Relaxed structures: SnZnSe2

In SnZnSe2, every Se atom was replaced by S or Te. Each began in the structure of SnZnSe2, and the atoms and the lattice relaxed within its symmetry.

SnZnS2 (P4/mmm), unstable to distortion according to a learned potential, relaxed in PBE (VASP):
{"group": "P4/mmm", "cell": {"a": 4.768, "c": 3.384}, "sites": [["S", "2f", 0, 0.5, 0], ["Sn", "1d", 0.5, 0.5, 0.5], ["Zn", "1b", 0, 0, 0.5]]}

SnZnS2 (I4/mcm), held on the lattice of SnZnSe2, relaxed in PBE (VASP):
{"group": "I4/mcm", "cell": {"a": 7.201, "c": 7.088}, "sites": [["S", "8h", 0.1879, 0.3121, 0.5], ["Sn", "4b", 0, 0.5, 0.25], ["Zn", "4a", 0, 0, 0.25]]}
